Relaxed structures: Sn6CGe5

In Sn6CGe5, one Sn atom in 12 (site 6 of 6) was replaced by In or Bi. All runs used one cell of 24 atoms, in which the atoms and the lattice relaxed.

Sn6CGe5 (P1), relaxed in PBEsol:
24
Lattice="0.0105 -8.3458 -0.0018 2.4435 -4.1775 -6.8962 8.5274 -2.0957 6.8917" pbc="T T T"
Ge 2.344 -8.346 -4.317
Ge 2.338 -4.173 -4.316
Ge 4.801 -12.529 -3.632
Ge 4.796 -8.356 -3.631
Ge 1.236 -6.261 -3.377
Ge 1.23 -2.088 -3.376
Ge 8.55 -10.444 -1.266
Ge 8.544 -6.271 -1.265
Sn 4.921 -8.351 -1.069
Sn 4.916 -4.178 -1.068
Ge 1.272 -6.259 -0.907
Ge 1.267 -2.086 -0.906
Sn 7.467 -12.533 -0.03
Sn 7.461 -8.36 -0.029
Sn 3.638 -6.267 0.122
Sn 3.633 -2.094 0.123
Sn 7.079 -8.35 2.903
Sn 3.96 -6.263 2.866
Sn 7.074 -4.177 2.904
Sn 3.954 -2.09 2.867
C 6.084 -6.266 3.604
C 6.078 -2.093 3.605
Sn 8.46 -6.27 6.788
Sn 8.455 -2.097 6.789

Sn6CGe5 (P1), relaxed in r2SCAN:
24
Lattice="0.0046 -8.3997 -0.0026 2.4582 -4.2034 -6.9213 8.5316 -2.1025 6.8963" pbc="T T T"
Ge 2.374 -8.4 -4.323
Ge 2.371 -4.2 -4.322
Ge 4.824 -12.605 -3.613
Ge 4.822 -8.405 -3.612
Ge 1.253 -6.301 -3.387
Ge 1.25 -2.101 -3.386
Ge 8.566 -10.506 -1.283
Ge 8.564 -6.306 -1.281
Sn 4.907 -8.401 -1.056
Sn 4.904 -4.201 -1.055
Ge 1.259 -6.3 -0.913
Ge 1.257 -2.1 -0.912
Sn 7.468 -12.607 -0.072
Sn 7.465 -8.408 -0.07
Sn 3.632 -6.303 0.101
Sn 3.63 -2.103 0.102
Sn 3.939 -6.301 2.846
Sn 3.937 -2.101 2.847
Sn 7.097 -8.4 2.875
Sn 7.095 -4.201 2.876
C 6.078 -6.301 3.602
C 6.076 -2.101 3.603
Sn 8.471 -10.503 6.794
Sn 8.468 -6.304 6.796

Sn6CGe5 (P1), relaxed in HSE06:
24
Lattice="0.0009 -8.3811 0 2.4579 -4.1909 -6.9157 8.5169 -2.0962 6.8859" pbc="T T T"
Ge 2.374 -8.381 -4.323
Ge 2.374 -4.19 -4.323
Ge 4.824 -12.572 -3.6
Ge 4.824 -8.381 -3.6
Ge 1.256 -6.285 -3.377
Ge 1.255 -2.095 -3.377
Ge 8.551 -10.478 -1.287
Ge 8.55 -6.288 -1.287
Sn 4.882 -8.381 -1.05
Sn 4.881 -4.19 -1.05
Ge 1.256 -6.288 -0.901
Ge 1.256 -2.098 -0.901
Sn 7.44 -12.574 -0.086
Sn 7.439 -8.383 -0.086
Sn 3.629 -6.285 0.11
Sn 3.628 -2.095 0.11
Sn 3.936 -6.286 2.842
Sn 3.936 -2.095 2.843
Sn 7.091 -8.381 2.862
Sn 7.09 -4.191 2.862
C 6.068 -6.285 3.589
C 6.067 -2.094 3.59
Sn 8.448 -6.289 6.785
Sn 8.448 -2.099 6.785

In substituting for Sn (site 6 of 6) in Sn6CGe5 (P1), 1 in 12, relaxed in PBEsol:
24
Lattice="0.0042 -8.2875 0.0013 2.4298 -4.1439 -6.9246 8.4876 -2.0773 6.9217" pbc="T T T"
Ge 2.312 -8.273 -4.342
Ge 2.343 -4.155 -4.339
Ge 4.742 -8.29 -3.669
Ge 4.78 -12.432 -3.619
Ge 1.231 -2.076 -3.399
Ge 8.481 -10.315 -1.277
Ge 8.47 -6.273 -1.282
Sn 4.953 -8.283 -1.113
Sn 4.895 -4.154 -1.058
Ge 1.287 -6.219 -0.953
Ge 1.256 -2.067 -0.928
Sn 7.455 -12.438 -0.03
Sn 7.435 -8.295 0.077
Sn 3.626 -6.25 0.141
Sn 3.622 -2.045 0.112
Sn 3.942 -6.206 2.89
Sn 7.033 -4.149 2.915
Sn 3.936 -2.084 2.867
In 7.017 -8.289 2.971
Ge 9.684 -8.285 3.507
C 6.043 -6.18 3.637
C 6.035 -2.113 3.631
Sn 8.411 -10.35 6.815
Sn 8.418 -6.235 6.814

In substituting for Sn (site 6 of 6) in Sn6CGe5 (P1), 1 in 12, relaxed in r2SCAN:
24
Lattice="0.0019 -8.329 0.0016 2.4445 -4.1637 -6.9449 8.5156 -2.0856 6.9328" pbc="T T T"
Ge 2.346 -8.314 -4.34
Ge 2.373 -4.177 -4.338
Ge 4.814 -12.49 -3.613
Ge 4.771 -8.332 -3.638
Ge 1.219 -6.24 -3.413
Ge 1.247 -2.085 -3.404
Ge 8.521 -10.365 -1.289
Ge 8.515 -6.299 -1.294
Sn 4.944 -8.325 -1.084
Sn 4.904 -4.172 -1.055
Ge 1.273 -6.249 -0.947
Ge 1.251 -2.081 -0.93
Sn 7.47 -12.496 -0.063
Sn 7.453 -8.333 0.033
Sn 3.62 -6.267 0.125
Sn 3.62 -2.066 0.102
In 7.066 -8.329 2.937
Sn 3.946 -6.231 2.877
Sn 7.069 -4.169 2.899
Sn 3.937 -2.1 2.861
C 6.06 -6.207 3.638
C 6.052 -2.126 3.631
Sn 8.442 -10.405 6.832
Sn 8.446 -6.26 6.832

In substituting for Sn (site 6 of 6) in Sn6CGe5 (P1), 1 in 12, relaxed in HSE06:
24
Lattice="0.0011 -8.3002 0.0012 2.4458 -4.1494 -6.9351 8.5199 -2.0772 6.9222" pbc="T T T"
Ge 2.345 -8.285 -4.342
Ge 2.377 -4.162 -4.339
Ge 4.82 -12.446 -3.609
Ge 4.77 -8.302 -3.633
Ge 1.22 -6.217 -3.408
Ge 1.248 -2.078 -3.396
Ge 8.527 -10.328 -1.289
Ge 8.52 -6.278 -1.293
Sn 4.948 -8.296 -1.083
Sn 4.902 -4.16 -1.054
Ge 1.28 -6.228 -0.94
Ge 1.255 -2.073 -0.92
Sn 7.459 -12.452 -0.068
Sn 7.449 -8.303 0.027
Sn 3.62 -6.248 0.135
Sn 3.62 -2.057 0.109
In 7.07 -8.298 2.928
Sn 3.956 -6.204 2.879
Sn 7.075 -4.154 2.895
Sn 3.948 -2.096 2.86
C 6.06 -6.176 3.627
C 6.054 -2.126 3.621
Sn 8.441 -10.366 6.816
Sn 8.446 -6.239 6.816

Bi substituting for Sn (site 6 of 6) in Sn6CGe5 (P1), 1 in 12, relaxed in PBEsol:
24
Lattice="-0.011 -8.5154 0.0102 2.4406 -4.2463 -6.8689 8.4716 -2.1258 6.846" pbc="T T T"
Ge 2.281 -8.518 -4.31
Ge 2.404 -4.218 -4.335
Ge 4.863 -12.757 -3.667
Ge 4.676 -8.51 -3.548
Ge 1.288 -6.337 -3.439
Ge 1.231 -2.136 -3.368
Ge 8.468 -10.549 -1.255
Ge 8.495 -6.464 -1.272
Sn 4.924 -4.279 -1.107
Sn 4.865 -8.494 -0.98
Ge 1.24 -6.37 -0.959
Ge 1.293 -2.135 -0.896
Sn 7.467 -12.774 -0.075
Sn 7.424 -8.488 0.032
Sn 3.599 -6.334 0.107
Sn 3.677 -2.174 0.098
Sn 3.896 -6.286 2.864
Sn 7.007 -4.268 2.889
Sn 3.899 -2.241 2.855
Bi 6.93 -8.473 2.981
C 5.972 -6.139 3.624
C 5.954 -2.422 3.631
Sn 8.433 -10.641 6.702
Sn 8.412 -6.373 6.716

Bi substituting for Sn (site 6 of 6) in Sn6CGe5 (P1), 1 in 12, relaxed in r2SCAN:
24
Lattice="-0.019 -8.5554 0.0175 2.4568 -4.2582 -6.8891 8.5039 -2.1338 6.8589" pbc="T T T"
Ge 2.32 -8.551 -4.306
Ge 2.437 -4.231 -4.336
Ge 4.883 -12.807 -3.621
Ge 4.721 -8.548 -3.54
Ge 1.313 -6.358 -3.433
Ge 1.245 -2.137 -3.378
Ge 8.513 -10.602 -1.257
Ge 8.535 -6.473 -1.278
Sn 4.91 -4.282 -1.075
Sn 4.867 -8.54 -0.973
Ge 1.234 -6.399 -0.95
Ge 1.278 -2.141 -0.903
Sn 7.463 -12.823 -0.092
Sn 7.447 -8.517 -0.015
Sn 3.605 -6.373 0.092
Sn 3.663 -2.164 0.097
Bi 6.998 -8.494 2.944
Sn 3.901 -6.332 2.853
Sn 7.043 -4.287 2.881
Sn 3.899 -2.243 2.855
C 6 -6.18 3.624
C 5.964 -2.448 3.642
Sn 8.456 -10.686 6.727
Sn 8.445 -6.399 6.739

Bi substituting for Sn (site 6 of 6) in Sn6CGe5 (P1), 1 in 12, relaxed in HSE06:
24
Lattice="-0.0251 -8.5451 0.0221 2.4456 -4.2475 -6.8687 8.5027 -2.1289 6.8523" pbc="T T T"
Ge 2.307 -8.536 -4.293
Ge 2.434 -4.218 -4.328
Ge 4.876 -12.786 -3.604
Ge 4.71 -8.535 -3.519
Ge 1.304 -6.339 -3.422
Ge 1.233 -2.131 -3.371
Ge 8.521 -6.456 -1.267
Ge 8.495 -10.587 -1.24
Sn 4.899 -4.272 -1.064
Sn 4.855 -8.528 -0.953
Ge 1.228 -6.388 -0.939
Ge 1.277 -2.137 -0.896
Sn 7.439 -12.803 -0.08
Sn 7.43 -8.496 -0.004
Sn 3.598 -6.359 0.102
Sn 3.656 -2.159 0.109
Sn 3.909 -6.324 2.856
Sn 7.031 -4.283 2.884
Sn 3.906 -2.246 2.86
Bi 6.989 -8.464 2.953
C 6.006 -6.186 3.612
C 5.959 -2.453 3.637
Sn 8.444 -10.669 6.719
Sn 8.437 -6.386 6.732
